Relaxed structures: W2Co2CuAl3

Biaxial strain was applied to W2Co2CuAl3 in the (100) plane. Positive strain is tensile. Indices refer to the conventional cell of the ordered crystal (Pmmm). On the tetragonal axes of the simpler crystal in which Al and Cu aren't told apart, (100) is of the type {100}. The atoms and the rest of the lattice relaxed, so that the only stress is the imposed one.

W2Co2CuAl3 (Pmmm), -1.5% biaxial strain in the (100) plane, relaxed in PBE (VASP):
{"group": "Pmmm", "cell": {"a": 3.717, "b": 3.942, "c": 7.28}, "sites": [["Al", "1f", 0.5, 0.5, 0], ["Al", "2s", 0.5, 0, 0.2602], ["Co", "2r", 0, 0.5, 0.2539], ["Cu", "1c", 0, 0, 0.5], ["W", "1a", 0, 0, 0], ["W", "1h", 0.5, 0.5, 0.5]]}

W2Co2CuAl3 (Pmmm), -0.75% biaxial strain in the (100) plane, relaxed in PBE (VASP):
{"group": "Pmmm", "cell": {"a": 3.679, "b": 3.972, "c": 7.335}, "sites": [["Al", "1f", 0.5, 0.5, 0], ["Al", "2s", 0.5, 0, 0.2603], ["Co", "2r", 0, 0.5, 0.2547], ["Cu", "1c", 0, 0, 0.5], ["W", "1a", 0, 0, 0], ["W", "1h", 0.5, 0.5, 0.5]]}

W2Co2CuAl3 (Pmmm), +0.75% biaxial strain in the (100) plane, relaxed in PBE (VASP):
{"group": "Pmmm", "cell": {"a": 3.6, "b": 4.032, "c": 7.446}, "sites": [["Al", "1f", 0.5, 0.5, 0], ["Al", "2s", 0.5, 0, 0.2602], ["Co", "2r", 0, 0.5, 0.2564], ["Cu", "1c", 0, 0, 0.5], ["W", "1a", 0, 0, 0], ["W", "1h", 0.5, 0.5, 0.5]]}

W2Co2CuAl3 (Pmmm), +1.5% biaxial strain in the (100) plane, relaxed in PBE (VASP):
{"group": "Pmmm", "cell": {"a": 3.56, "b": 4.062, "c": 7.501}, "sites": [["Al", "1f", 0.5, 0.5, 0], ["Al", "2s", 0.5, 0, 0.2601], ["Co", "2r", 0, 0.5, 0.2573], ["Cu", "1c", 0, 0, 0.5], ["W", "1a", 0, 0, 0], ["W", "1h", 0.5, 0.5, 0.5]]}

W2Co2CuAl3 (Pmmm), +1.5% biaxial strain in the (100) plane, other dimensions held, relaxed in PBE (VASP):
{"group": "Pmmm", "cell": {"a": 3.64, "b": 4.062, "c": 7.501}, "sites": [["Al", "1f", 0.5, 0.5, 0], ["Al", "2s", 0.5, 0, 0.2603], ["Co", "2r", 0, 0.5, 0.2574], ["Cu", "1c", 0, 0, 0.5], ["W", "1a", 0, 0, 0], ["W", "1h", 0.5, 0.5, 0.5]]}
